Relaxed structures: Hg2Zn2S3Se

In Hg2Zn2S3Se, every Zn atom was replaced by Be, Mg or Cd. Each began in the structure of Hg2Zn2S3Se, and the atoms and the lattice relaxed within its symmetry.

Hg2Zn2S3Se (P3m1), relaxed in AM05 (Quantum ESPRESSO):
{"group": "P3m1", "cell": {"a": 4.02, "c": 13.264}, "sites": [["Hg", "1a", 0, 0, 0.011], ["Hg", "1c", "2/3", "1/3", 0.7455], ["S", "1a", 0, 0, 0.2016], ["S", "1a", 0, 0, 0.671], ["S", "1c", "2/3", "1/3", 0.9352], ["Se", "1b", "1/3", "2/3", 0.4366], ["Zn", "1a", 0, 0, 0.4972], ["Zn", "1b", "1/3", "2/3", 0.2519]]}

Hg2Zn2S3Se (P3m1), relaxed in PBE+D3 (CP2K):
{"group": "P3m1", "cell": {"a": 4.029, "c": 13.385}, "sites": [["Hg", "1a", 0, 0, 0.0119], ["Hg", "1c", "2/3", "1/3", 0.7458], ["S", "1a", 0, 0, 0.202], ["S", "1a", 0, 0, 0.67], ["S", "1c", "2/3", "1/3", 0.9346], ["Se", "1b", "1/3", "2/3", 0.4361], ["Zn", "1a", 0, 0, 0.4974], ["Zn", "1b", "1/3", "2/3", 0.2523]]}

Hg2Be2S3Se (P3m1), relaxed in PBE (VASP):
{"group": "P3m1", "cell": {"a": 3.848, "c": 13.121}, "sites": [["Be", "1a", 0, 0, 0.4895], ["Be", "1b", "1/3", "2/3", 0.2646], ["Hg", "1a", 0, 0, 0.0265], ["Hg", "1c", "2/3", "1/3", 0.7406], ["S", "1a", 0, 0, 0.2182], ["S", "1a", 0, 0, 0.6459], ["S", "1c", "2/3", "1/3", 0.9304], ["Se", "1b", "1/3", "2/3", 0.4343]]}

Hg2Be2S3Se (P3m1), relaxed in AM05 (Quantum ESPRESSO):
{"group": "P3m1", "cell": {"a": 3.808, "c": 12.948}, "sites": [["Be", "1a", 0, 0, 0.4898], ["Be", "1b", "1/3", "2/3", 0.2631], ["Hg", "1a", 0, 0, 0.0257], ["Hg", "1c", "2/3", "1/3", 0.7415], ["S", "1a", 0, 0, 0.2169], ["S", "1a", 0, 0, 0.6479], ["S", "1c", "2/3", "1/3", 0.9307], ["Se", "1b", "1/3", "2/3", 0.4345]]}

Hg2Mg2S3Se (P3m1), relaxed in r2SCAN (VASP):
{"group": "P3m1", "cell": {"a": 4.158, "c": 13.484}, "sites": [["Hg", "1a", 0, 0, 0.0045], ["Hg", "1c", "2/3", "1/3", 0.7474], ["Mg", "1a", 0, 0, 0.5003], ["Mg", "1b", "1/3", "2/3", 0.2457], ["S", "1a", 0, 0, 0.1956], ["S", "1a", 0, 0, 0.6819], ["S", "1c", "2/3", "1/3", 0.9378], ["Se", "1b", "1/3", "2/3", 0.4367]]}

Hg2Mg2S3Se (P3m1), relaxed in AM05 (Quantum ESPRESSO):
{"group": "P3m1", "cell": {"a": 4.155, "c": 13.431}, "sites": [["Hg", "1a", 0, 0, 0.0031], ["Hg", "1c", "2/3", "1/3", 0.7476], ["Mg", "1a", 0, 0, 0.5016], ["Mg", "1b", "1/3", "2/3", 0.2443], ["S", "1a", 0, 0, 0.1939], ["S", "1a", 0, 0, 0.6847], ["S", "1c", "2/3", "1/3", 0.9381], ["Se", "1b", "1/3", "2/3", 0.4367]]}

Hg2Cd2S3Se (P3m1), relaxed in r2SCAN (VASP):
{"group": "P3m1", "cell": {"a": 4.226, "c": 13.788}, "sites": [["Cd", "1a", 0, 0, 0.5064], ["Cd", "1b", "1/3", "2/3", 0.2428], ["Hg", "1a", 0, 0, 0.9986], ["Hg", "1c", "2/3", "1/3", 0.7514], ["S", "1a", 0, 0, 0.1856], ["S", "1a", 0, 0, 0.6911], ["S", "1c", "2/3", "1/3", 0.9382], ["Se", "1b", "1/3", "2/3", 0.4359]]}

Hg2Cd2S3Se (P3m1), relaxed in PBE (VASP):
{"group": "P3m1", "cell": {"a": 4.267, "c": 13.939}, "sites": [["Cd", "1a", 0, 0, 0.5065], ["Cd", "1b", "1/3", "2/3", 0.2429], ["Hg", "1a", 0, 0, 0.9988], ["Hg", "1c", "2/3", "1/3", 0.7513], ["S", "1a", 0, 0, 0.1857], ["S", "1a", 0, 0, 0.6907], ["S", "1c", "2/3", "1/3", 0.938], ["Se", "1b", "1/3", "2/3", 0.436]]}

Hg2Cd2S3Se (P3m1), relaxed in AM05 (Quantum ESPRESSO):
{"group": "P3m1", "cell": {"a": 4.204, "c": 13.732}, "sites": [["Cd", "1a", 0, 0, 0.507], ["Cd", "1b", "1/3", "2/3", 0.2427], ["Hg", "1a", 0, 0, 0.9983], ["Hg", "1c", "2/3", "1/3", 0.7513], ["S", "1a", 0, 0, 0.1852], ["S", "1a", 0, 0, 0.6914], ["S", "1c", "2/3", "1/3", 0.938], ["Se", "1b", "1/3", "2/3", 0.4361]]}

Hg2Cd2S3Se (P3m1), relaxed in PBE+D3 (CP2K):
{"group": "P3m1", "cell": {"a": 4.224, "c": 13.792}, "sites": [["Cd", "1a", 0, 0, 0.507], ["Cd", "1b", "1/3", "2/3", 0.2425], ["Hg", "1a", 0, 0, 0.9982], ["Hg", "1c", "2/3", "1/3", 0.7516], ["S", "1a", 0, 0, 0.1851], ["S", "1a", 0, 0, 0.6916], ["S", "1c", "2/3", "1/3", 0.9382], ["Se", "1b", "1/3", "2/3", 0.4358]]}

Hg2Cd2S3Se (P3m1), held on the lattice of Hg2Zn2S3Se, relaxed in r2SCAN (VASP):
{"group": "P3m1", "cell": {"a": 4.034, "c": 13.37}, "sites": [["Cd", "1a", 0, 0, 0.508], ["Cd", "1b", "1/3", "2/3", 0.2432], ["Hg", "1a", 0, 0, 0], ["Hg", "1c", "2/3", "1/3", 0.7527], ["S", "1a", 0, 0, 0.1847], ["S", "1a", 0, 0, 0.6904], ["S", "1c", "2/3", "1/3", 0.9373], ["Se", "1b", "1/3", "2/3", 0.4337]]}

Hg2Cd2S3Se (P3m1), held on the lattice of Hg2Zn2S3Se, relaxed in PBE (VASP):
{"group": "P3m1", "cell": {"a": 4.086, "c": 13.483}, "sites": [["Cd", "1a", 0, 0, 0.5077], ["Cd", "1b", "1/3", "2/3", 0.2429], ["Hg", "1a", 0, 0, 0.9997], ["Hg", "1c", "2/3", "1/3", 0.7521], ["S", "1a", 0, 0, 0.1852], ["S", "1a", 0, 0, 0.6906], ["S", "1c", "2/3", "1/3", 0.9376], ["Se", "1b", "1/3", "2/3", 0.4342]]}

Hg2Cd2S3Se (P3m1), held on the lattice of Hg2Zn2S3Se, relaxed in AM05 (Quantum ESPRESSO):
{"group": "P3m1", "cell": {"a": 4.02, "c": 13.265}, "sites": [["Cd", "1a", 0, 0, 0.5082], ["Cd", "1b", "1/3", "2/3", 0.2428], ["Hg", "1a", 0, 0, 0.9994], ["Hg", "1c", "2/3", "1/3", 0.7521], ["S", "1a", 0, 0, 0.1848], ["S", "1a", 0, 0, 0.691], ["S", "1c", "2/3", "1/3", 0.9376], ["Se", "1b", "1/3", "2/3", 0.4341]]}
